Relaxed structures: CoAl

In CoAl, one Al atom in 16 was replaced by Ni, As or Hg. All runs used one cell of 32 atoms, in which the atoms and the lattice relaxed.

CoAl (Pm-3m), relaxed in mBEEF (VASP):
{"group": "Pm-3m", "cell": {"a": 2.812}, "sites": [["Al", "1b", 0.5, 0.5, 0.5], ["Co", "1a", 0, 0, 0]]}

Ni substituting for Al in CoAl (Pm-3m), 1 in 16, relaxed in PBEsol (VASP):
{"group": "Fm-3m", "cell": {"a": 11.268}, "sites": [["Al", "4b", 0, 0, 0.5], ["Al", "8c", 0.25, 0.25, 0.25], ["Al", "24d", 0, 0.25, 0.25], ["Al", "24e", 0, 0, 0.247], ["Co", "32f", 0.1247, 0.1247, 0.3753], ["Co", "32f", 0.1248, 0.1248, 0.1248], ["Ni", "4a", 0, 0, 0]]}

Ni substituting for Al in CoAl (Pm-3m), 1 in 16, relaxed in mBEEF (VASP):
{"group": "Fm-3m", "cell": {"a": 11.226}, "sites": [["Al", "4b", 0, 0, 0.5], ["Al", "8c", 0.25, 0.25, 0.25], ["Al", "24d", 0, 0.25, 0.25], ["Al", "24e", 0, 0, 0.2463], ["Co", "32f", 0.1246, 0.1246, 0.3754], ["Co", "32f", 0.1253, 0.1253, 0.1253], ["Ni", "4a", 0, 0, 0]]}

As substituting for Al in CoAl (Pm-3m), 1 in 16, spin-polarized, relaxed in PBEsol (VASP):
{"group": "Fm-3m", "cell": {"a": 11.303}, "sites": [["Al", "4b", 0, 0, 0.5], ["Al", "8c", 0.25, 0.25, 0.25], ["Al", "24d", 0, 0.25, 0.25], ["Al", "24e", 0, 0, 0.2545], ["As", "4a", 0, 0, 0], ["Co", "32f", 0.1227, 0.1227, 0.1227], ["Co", "32f", 0.1255, 0.1255, 0.3745]]}

As substituting for Al in CoAl (Pm-3m), 1 in 16, spin-polarized, relaxed in mBEEF (VASP) (doubtful):
{"group": "Fm-3m", "cell": {"a": 11.276}, "sites": [["Al", "4b", 0, 0, 0.5], ["Al", "8c", 0.25, 0.25, 0.25], ["Al", "24d", 0, 0.25, 0.25], ["Al", "24e", 0, 0, 0.2538], ["As", "4a", 0, 0, 0], ["Co", "32f", 0.1229, 0.1229, 0.1229], ["Co", "32f", 0.1252, 0.1252, 0.3748]]}

Hg substituting for Al in CoAl (Pm-3m), 1 in 16, relaxed in PBEsol (VASP):
{"group": "Fm-3m", "cell": {"a": 11.375}, "sites": [["Al", "4b", 0, 0, 0.5], ["Al", "8c", 0.25, 0.25, 0.25], ["Al", "24d", 0, 0.25, 0.25], ["Al", "24e", 0, 0, 0.2518], ["Co", "32f", 0.1248, 0.1248, 0.3752], ["Co", "32f", 0.1289, 0.1289, 0.1289], ["Hg", "4a", 0, 0, 0]]}

Hg substituting for Al in CoAl (Pm-3m), 1 in 16, relaxed in mBEEF (VASP):
{"group": "Fm-3m", "cell": {"a": 11.333}, "sites": [["Al", "4b", 0, 0, 0.5], ["Al", "8c", 0.25, 0.25, 0.25], ["Al", "24d", 0, 0.25, 0.25], ["Al", "24e", 0, 0, 0.2511], ["Co", "32f", 0.1248, 0.1248, 0.3752], ["Co", "32f", 0.1294, 0.1294, 0.1294], ["Hg", "4a", 0, 0, 0]]}
